Relaxed structures: In3AlAs2Sb2

In In3AlAs2Sb2, one In atom in 12 (site 2 of 2) was replaced by Ge, Hg or Pb. All runs used one cell of 32 atoms, in which the atoms and the lattice relaxed.

In3AlAs2Sb2 (Amm2), relaxed in r2SCAN+rVV10:
{"group": "Amm2", "cell": {"a": 4.372, "b": 8.801, "c": 12.404}, "sites": [["Al", "2b", 0.5, 0, 0.6158], ["As", "2a", 0, 0, 0.5093], ["As", "2a", 0, 0, 0.9996], ["In", "2b", 0.5, 0, 0.1177], ["In", "4d", 0, 0.2486, 0.3838], ["Sb", "4e", 0.5, 0.2407, 0.745]]}

Ge substituting for In (site 2 of 2) in In3AlAs2Sb2 (Amm2), 1 in 12, relaxed in r2SCAN:
32
Lattice="0 -8.8618 -0.0126 8.7548 -4.422 6.1968 -8.7548 4.4398 6.2094" pbc="T T T"
As 0 -4.427 0.103
Sb -2.193 -6.559 3.031
Sb 2.193 -6.559 3.031
Sb -2.109 -2.313 3.126
Sb 2.109 -2.313 3.126
In 0 -6.66 4.744
In 4.391 -11.056 4.774
In 4.386 -6.651 4.752
In -4.391 -2.194 4.786
Ge 0 -2.229 4.784
In -4.386 2.211 4.765
As 0 -4.369 6.099
As -4.412 -4.438 6.206
As 4.412 -4.438 6.206
As 0 -0.039 6.247
As 4.393 -8.837 6.321
As -4.393 0.025 6.334
Al 2.185 -8.852 7.604
Al 6.593 -8.847 7.644
In -2.186 -4.393 7.62
In 2.186 -4.393 7.62
Al -2.185 0.01 7.617
In -6.599 -4.437 7.696
In 6.599 -4.437 7.696
Al -6.593 0.014 7.657
Sb -2.193 -6.703 9.196
Sb 2.193 -6.703 9.196
Sb -2.188 -2.113 9.224
Sb 2.188 -2.113 9.224
In 0 -6.615 10.942
In 0 -2.21 10.951
As 0 0.013 12.391

Ge substituting for In (site 2 of 2) in In3AlAs2Sb2 (Amm2), 1 in 12, relaxed in PBEsol:
32
Lattice="0 -8.8246 -0.0093 8.7262 -4.4057 6.1665 -8.7262 4.4189 6.1759" pbc="T T T"
As 0 -4.409 0.098
Sb -2.187 -6.53 3.022
Sb 2.187 -6.53 3.022
Sb -2.108 -2.304 3.117
Sb 2.108 -2.304 3.117
In 0 -6.634 4.723
In 4.372 -6.625 4.733
In -4.372 2.199 4.742
In 4.386 -11.012 4.755
In -4.386 -2.187 4.764
Ge 0 -2.22 4.757
As 0 -4.351 6.072
As -4.401 -4.422 6.18
As 4.401 -4.422 6.18
As 0 -0.055 6.202
As 4.383 -8.801 6.29
As -4.383 0.023 6.299
Al 2.178 -8.822 7.557
Al 6.573 -8.811 7.605
In -2.18 -4.372 7.585
In 2.18 -4.372 7.585
Al -6.573 0.014 7.614
Al -2.178 0.002 7.566
In -6.58 -4.422 7.666
In 6.58 -4.422 7.666
Sb -2.182 -6.68 9.144
Sb 2.182 -6.68 9.144
Sb -2.182 -2.104 9.181
Sb 2.182 -2.104 9.181
In 0 -6.592 10.887
In 0 -2.206 10.896
As 0 0.009 12.33

Hg substituting for In (site 2 of 2) in In3AlAs2Sb2 (Amm2), 1 in 12, relaxed in r2SCAN:
32
Lattice="0 -8.8402 -0.0127 8.6867 -4.4111 6.2727 -8.6867 4.4291 6.2854" pbc="T T T"
As 0 -4.427 0.097
Sb -2.155 -6.559 3.049
Sb 2.155 -6.559 3.049
Sb -2.099 -2.306 3.052
Sb 2.099 -2.306 3.052
In 0 -6.623 4.843
In 4.33 -6.637 4.802
In -4.272 -2.189 4.825
In 4.272 -2.189 4.825
In -4.33 2.203 4.815
Hg 0 -2.095 4.909
As 0 -4.391 6.233
As -4.32 -4.418 6.255
As 4.32 -4.418 6.255
As 0 -8.786 6.418
As 4.322 -8.832 6.374
As -4.322 0.008 6.387
Al 2.16 -8.816 7.737
Al 6.506 -8.834 7.713
In -6.502 -4.429 7.748
In -2.138 -4.424 7.75
In 2.138 -4.424 7.75
In 6.502 -4.429 7.748
Al -6.506 0.006 7.726
Al -2.16 0.024 7.75
Sb -2.175 -2.125 9.339
Sb 2.175 -2.125 9.339
Sb -2.206 -6.699 9.364
Sb 2.206 -6.699 9.364
In 0 -6.603 11.096
In 0 -2.207 11.093
As 0 0.013 12.542

Hg substituting for In (site 2 of 2) in In3AlAs2Sb2 (Amm2), 1 in 12, relaxed in PBEsol:
32
Lattice="0 -8.802 -0.0093 8.6559 -4.3944 6.2434 -8.6559 4.4076 6.2527" pbc="T T T"
As 0 -4.406 0.094
Sb -2.146 -6.528 3.036
Sb 2.146 -6.528 3.036
Sb -2.081 -2.297 3.047
Sb 2.081 -2.297 3.047
In 0 -6.595 4.823
In 4.313 -6.608 4.782
In -4.254 -2.182 4.799
In 4.254 -2.182 4.799
In -4.313 2.194 4.792
Hg 0 -2.096 4.89
As -4.303 -4.399 6.229
As 0 -4.366 6.202
As 4.303 -4.399 6.229
As 4.307 -8.796 6.338
As -4.307 0.006 6.348
As 0 -8.758 6.375
Al 2.152 -8.782 7.694
Al 6.481 -8.795 7.672
In -6.477 -4.416 7.716
In -2.13 -4.413 7.719
In 2.13 -4.413 7.719
In 6.477 -4.416 7.716
Al -6.481 0.007 7.681
Al -2.152 0.02 7.703
Sb -2.197 -6.678 9.324
Sb 2.197 -6.678 9.324
Sb -2.167 -2.119 9.295
Sb 2.167 -2.119 9.295
In 0 -6.579 11.045
In 0 -2.2 11.041
As 0 0.01 12.486

Pb substituting for In (site 2 of 2) in In3AlAs2Sb2 (Amm2), 1 in 12, relaxed in r2SCAN:
32
Lattice="0 -8.9039 -0.0207 8.7898 -4.4373 6.2504 -8.7898 4.4666 6.2711" pbc="T T T"
As 0 -4.455 0.089
Sb -2.203 -6.6 3.031
Sb 2.203 -6.6 3.031
Sb -2.25 -2.329 2.984
Sb 2.25 -2.329 2.984
In 0 -6.677 4.756
In 4.396 -6.676 4.779
In -4.363 -2.199 4.827
Pb 0 -2.188 4.846
In 4.363 -2.199 4.827
In -4.396 2.227 4.8
As -4.38 -4.449 6.236
As 4.38 -4.449 6.236
As 4.369 -8.882 6.35
As 0 -4.547 6.295
As -4.369 0.022 6.371
As 0 -8.735 6.455
Al 6.586 -8.914 7.654
Al 2.208 -8.843 7.733
In -6.591 -4.43 7.698
In 6.591 -4.43 7.698
Al -6.586 -0.01 7.675
In -2.213 -4.45 7.75
In 2.213 -4.45 7.75
Al -2.208 0.061 7.754
Sb -2.194 -2.12 9.309
Sb 2.194 -2.12 9.309
Sb -2.223 -6.729 9.36
Sb 2.223 -6.729 9.36
In 0 -6.638 11.054
In 0 -2.212 11.052
As 0 0.021 12.499

Pb substituting for In (site 2 of 2) in In3AlAs2Sb2 (Amm2), 1 in 12, relaxed in PBEsol:
32
Lattice="0 -8.8634 -0.0212 8.767 -4.4167 6.215 -8.767 4.4467 6.2362" pbc="T T T"
As 0 -4.432 0.086
Sb -2.202 -6.566 3.021
Sb 2.202 -6.566 3.021
Sb -2.254 -2.318 2.976
Sb 2.254 -2.318 2.976
In 0 -6.646 4.723
In 4.365 -11.05 4.785
In 4.389 -6.644 4.754
In -4.365 -2.187 4.806
Pb 0 -2.187 4.804
In -4.389 2.219 4.775
As -4.375 -4.429 6.206
As 4.375 -4.429 6.206
As 4.363 -8.837 6.314
As 0 -4.521 6.259
As -4.363 0.026 6.335
As 0 -8.72 6.394
Al 6.573 -8.872 7.607
Al -6.573 -0.009 7.628
Al 2.204 -8.809 7.678
In -6.579 -4.406 7.662
In -2.21 -4.426 7.707
In 2.21 -4.426 7.707
In 6.579 -4.406 7.662
Al -2.204 0.055 7.699
Sb -2.213 -6.701 9.302
Sb 2.213 -6.701 9.302
Sb -2.188 -2.11 9.26
Sb 2.188 -2.11 9.26
In 0 -6.605 10.991
In 0 -2.199 10.99
As 0 0.023 12.432

Pb substituting for In (site 2 of 2) in In3AlAs2Sb2 (Amm2), 1 in 12, relaxed in r2SCAN+rVV10:
32
Lattice="0 -8.8666 -0.0217 8.7509 -4.4179 6.2199 -8.7509 4.4486 6.2416" pbc="T T T"
As 0 -4.436 0.088
Sb -2.196 -6.574 3.013
Sb 2.196 -6.574 3.013
Sb -2.236 -2.322 2.972
Sb 2.236 -2.322 2.972
In 0 -6.649 4.726
In 4.378 -6.649 4.755
In -4.34 -2.187 4.807
Pb 0 -2.174 4.831
In 4.34 -2.187 4.807
In -4.378 2.218 4.777
As -4.361 -4.431 6.205
As 4.361 -4.431 6.205
As 4.349 -8.842 6.319
As 0 -4.53 6.263
As -4.349 0.024 6.34
As 0 -8.691 6.424
Al 6.557 -8.876 7.613
Al -6.557 -0.009 7.635
Al 2.199 -8.802 7.693
In -6.563 -4.414 7.662
In -2.203 -4.432 7.713
In 2.203 -4.432 7.713
In 6.563 -4.414 7.662
Al -2.199 0.064 7.715
Sb -2.216 -6.7 9.319
Sb 2.216 -6.7 9.319
Sb -2.184 -2.11 9.262
Sb 2.184 -2.11 9.262
In 0 -6.607 11.001
In 0 -2.203 10.998
As 0 0.022 12.437
